Relaxed structures: TaWGeSi3

In TaWGeSi3, every Ta atom was replaced by Ti, Zr or Hf. Each began in the structure of TaWGeSi3, and the atoms and the lattice relaxed within its symmetry.

TaWGeSi3 (P4mm), relaxed in WC (Quantum ESPRESSO):
{"group": "P4mm", "cell": {"a": 3.264, "c": 8.086}, "sites": [["Ge", "1b", 0.5, 0.5, 0.1631], ["Si", "1a", 0, 0, 0.3368], ["Si", "1a", 0, 0, 0.6704], ["Si", "1b", 0.5, 0.5, 0.8336], ["Ta", "1b", 0.5, 0.5, 0.5016], ["W", "1a", 0, 0, 0.9944]]}

TaWGeSi3 (P4mm), relaxed in BEEF-vdW (VASP):
{"group": "P4mm", "cell": {"a": 3.28, "c": 8.131}, "sites": [["Ge", "1b", 0.5, 0.5, 0.1636], ["Si", "1a", 0, 0, 0.3378], ["Si", "1a", 0, 0, 0.6711], ["Si", "1b", 0.5, 0.5, 0.8327], ["Ta", "1b", 0.5, 0.5, 0.5021], ["W", "1a", 0, 0, 0.9928]]}

TiWGeSi3 (P4mm), relaxed in PBEsol (our DFT code):
{"group": "P4mm", "cell": {"a": 3.219, "c": 8.1}, "sites": [["Ge", "1b", 0.5, 0.5, 0.1661], ["Si", "1a", 0, 0, 0.3378], ["Si", "1a", 0, 0, 0.6701], ["Si", "1b", 0.5, 0.5, 0.8307], ["Ti", "1b", 0.5, 0.5, 0.5017], ["W", "1a", 0, 0, 0.9936]]}

TiWGeSi3 (P4mm), relaxed in BEEF-vdW (VASP):
{"group": "P4mm", "cell": {"a": 3.243, "c": 8.16}, "sites": [["Ge", "1b", 0.5, 0.5, 0.1667], ["Si", "1a", 0, 0, 0.3387], ["Si", "1a", 0, 0, 0.6704], ["Si", "1b", 0.5, 0.5, 0.8297], ["Ti", "1b", 0.5, 0.5, 0.502], ["W", "1a", 0, 0, 0.9925]]}

TiWGeSi3 (P4mm), relaxed in r2SCAN+SOC (our DFT code):
{"group": "P4mm", "cell": {"a": 3.232, "c": 8.103}, "sites": [["Ge", "1b", 0.5, 0.5, 0.1656], ["Si", "1a", 0, 0, 0.3369], ["Si", "1a", 0, 0, 0.6712], ["Si", "1b", 0.5, 0.5, 0.831], ["Ti", "1b", 0.5, 0.5, 0.5017], ["W", "1a", 0, 0, 0.9937]]}

TiWGeSi3 (P4mm), relaxed in HSE06 (our DFT code):
{"group": "P4mm", "cell": {"a": 3.222, "c": 8.112}, "sites": [["Ge", "1b", 0.5, 0.5, 0.1649], ["Si", "1a", 0, 0, 0.3355], ["Si", "1a", 0, 0, 0.6722], ["Si", "1b", 0.5, 0.5, 0.8319], ["Ti", "1b", 0.5, 0.5, 0.5018], ["W", "1a", 0, 0, 0.9937]]}

ZrWGeSi3 (P4mm), relaxed in PBEsol (our DFT code):
{"group": "P4mm", "cell": {"a": 3.257, "c": 8.522}, "sites": [["Ge", "1b", 0.5, 0.5, 0.1571], ["Si", "1a", 0, 0, 0.3116], ["Si", "1a", 0, 0, 0.6937], ["Si", "1b", 0.5, 0.5, 0.8404], ["W", "1a", 0, 0, 0.9951], ["Zr", "1b", 0.5, 0.5, 0.502]]}

ZrWGeSi3 (P4mm), relaxed in BEEF-vdW (VASP):
{"group": "P4mm", "cell": {"a": 3.284, "c": 8.591}, "sites": [["Ge", "1b", 0.5, 0.5, 0.1574], ["Si", "1a", 0, 0, 0.3116], ["Si", "1a", 0, 0, 0.6944], ["Si", "1b", 0.5, 0.5, 0.8398], ["W", "1a", 0, 0, 0.9943], ["Zr", "1b", 0.5, 0.5, 0.5025]]}

ZrWGeSi3 (P4mm), relaxed in r2SCAN+SOC (our DFT code):
{"group": "P4mm", "cell": {"a": 3.271, "c": 8.562}, "sites": [["Ge", "1b", 0.5, 0.5, 0.156], ["Si", "1a", 0, 0, 0.3087], ["Si", "1a", 0, 0, 0.6965], ["Si", "1b", 0.5, 0.5, 0.8415], ["W", "1a", 0, 0, 0.9952], ["Zr", "1b", 0.5, 0.5, 0.5022]]}

ZrWGeSi3 (P4mm), relaxed in HSE06 (our DFT code):
{"group": "P4mm", "cell": {"a": 3.262, "c": 8.554}, "sites": [["Ge", "1b", 0.5, 0.5, 0.1555], ["Si", "1a", 0, 0, 0.3093], ["Si", "1a", 0, 0, 0.6958], ["Si", "1b", 0.5, 0.5, 0.8422], ["W", "1a", 0, 0, 0.9951], ["Zr", "1b", 0.5, 0.5, 0.5021]]}

HfWGeSi3 (P4mm), relaxed in PBEsol (our DFT code):
{"group": "P4mm", "cell": {"a": 3.256, "c": 8.417}, "sites": [["Ge", "1b", 0.5, 0.5, 0.1584], ["Hf", "1b", 0.5, 0.5, 0.502], ["Si", "1a", 0, 0, 0.3176], ["Si", "1a", 0, 0, 0.6883], ["Si", "1b", 0.5, 0.5, 0.8388], ["W", "1a", 0, 0, 0.9948]]}

HfWGeSi3 (P4mm), relaxed in WC (Quantum ESPRESSO):
{"group": "P4mm", "cell": {"a": 3.266, "c": 8.449}, "sites": [["Ge", "1b", 0.5, 0.5, 0.158], ["Hf", "1b", 0.5, 0.5, 0.5019], ["Si", "1a", 0, 0, 0.3167], ["Si", "1a", 0, 0, 0.6889], ["Si", "1b", 0.5, 0.5, 0.8393], ["W", "1a", 0, 0, 0.9953]]}

HfWGeSi3 (P4mm), relaxed in BEEF-vdW (VASP):
{"group": "P4mm", "cell": {"a": 3.281, "c": 8.497}, "sites": [["Ge", "1b", 0.5, 0.5, 0.1586], ["Hf", "1b", 0.5, 0.5, 0.5024], ["Si", "1a", 0, 0, 0.317], ["Si", "1a", 0, 0, 0.6896], ["Si", "1b", 0.5, 0.5, 0.8383], ["W", "1a", 0, 0, 0.994]]}

HfWGeSi3 (P4mm), relaxed in r2SCAN+SOC (our DFT code):
{"group": "P4mm", "cell": {"a": 3.268, "c": 8.433}, "sites": [["Ge", "1b", 0.5, 0.5, 0.1578], ["Hf", "1b", 0.5, 0.5, 0.5021], ["Si", "1a", 0, 0, 0.3159], ["Si", "1a", 0, 0, 0.69], ["Si", "1b", 0.5, 0.5, 0.8392], ["W", "1a", 0, 0, 0.9949]]}

HfWGeSi3 (P4mm), relaxed in HSE06 (our DFT code):
{"group": "P4mm", "cell": {"a": 3.263, "c": 8.457}, "sites": [["Ge", "1b", 0.5, 0.5, 0.1567], ["Hf", "1b", 0.5, 0.5, 0.502], ["Si", "1a", 0, 0, 0.315], ["Si", "1a", 0, 0, 0.6908], ["Si", "1b", 0.5, 0.5, 0.8406], ["W", "1a", 0, 0, 0.9949]]}

ZrWGeSi3 (P4mm), held on the lattice of TaWGeSi3, relaxed in r2SCAN (our DFT code):
{"group": "P4mm", "cell": {"a": 3.267, "c": 8.064}, "sites": [["Ge", "1b", 0.5, 0.5, 0.1595], ["Si", "1a", 0, 0, 0.3171], ["Si", "1a", 0, 0, 0.6873], ["Si", "1b", 0.5, 0.5, 0.8383], ["W", "1a", 0, 0, 0.9963], ["Zr", "1b", 0.5, 0.5, 0.5013]]}

ZrWGeSi3 (P4mm), held on the lattice of TaWGeSi3, relaxed in PBEsol (our DFT code):
{"group": "P4mm", "cell": {"a": 3.254, "c": 8.068}, "sites": [["Ge", "1b", 0.5, 0.5, 0.1603], ["Si", "1a", 0, 0, 0.3189], ["Si", "1a", 0, 0, 0.6856], ["Si", "1b", 0.5, 0.5, 0.8377], ["W", "1a", 0, 0, 0.9963], ["Zr", "1b", 0.5, 0.5, 0.5013]]}

ZrWGeSi3 (P4mm), held on the lattice of TaWGeSi3, relaxed in BEEF-vdW (VASP):
{"group": "P4mm", "cell": {"a": 3.28, "c": 8.131}, "sites": [["Ge", "1b", 0.5, 0.5, 0.1605], ["Si", "1a", 0, 0, 0.3187], ["Si", "1a", 0, 0, 0.6862], ["Si", "1b", 0.5, 0.5, 0.8372], ["W", "1a", 0, 0, 0.9956], ["Zr", "1b", 0.5, 0.5, 0.5017]]}

ZrWGeSi3 (P4mm), held on the lattice of TaWGeSi3, relaxed in r2SCAN+SOC (our DFT code):
{"group": "P4mm", "cell": {"a": 3.267, "c": 8.061}, "sites": [["Ge", "1b", 0.5, 0.5, 0.1596], ["Si", "1a", 0, 0, 0.3173], ["Si", "1a", 0, 0, 0.6871], ["Si", "1b", 0.5, 0.5, 0.8382], ["W", "1a", 0, 0, 0.9964], ["Zr", "1b", 0.5, 0.5, 0.5013]]}

ZrWGeSi3 (P4mm), held on the lattice of TaWGeSi3, relaxed in HSE06 (our DFT code):
{"group": "P4mm", "cell": {"a": 3.263, "c": 8.06}, "sites": [["Ge", "1b", 0.5, 0.5, 0.1592], ["Si", "1a", 0, 0, 0.3183], ["Si", "1a", 0, 0, 0.6862], ["Si", "1b", 0.5, 0.5, 0.8386], ["W", "1a", 0, 0, 0.9963], ["Zr", "1b", 0.5, 0.5, 0.5014]]}
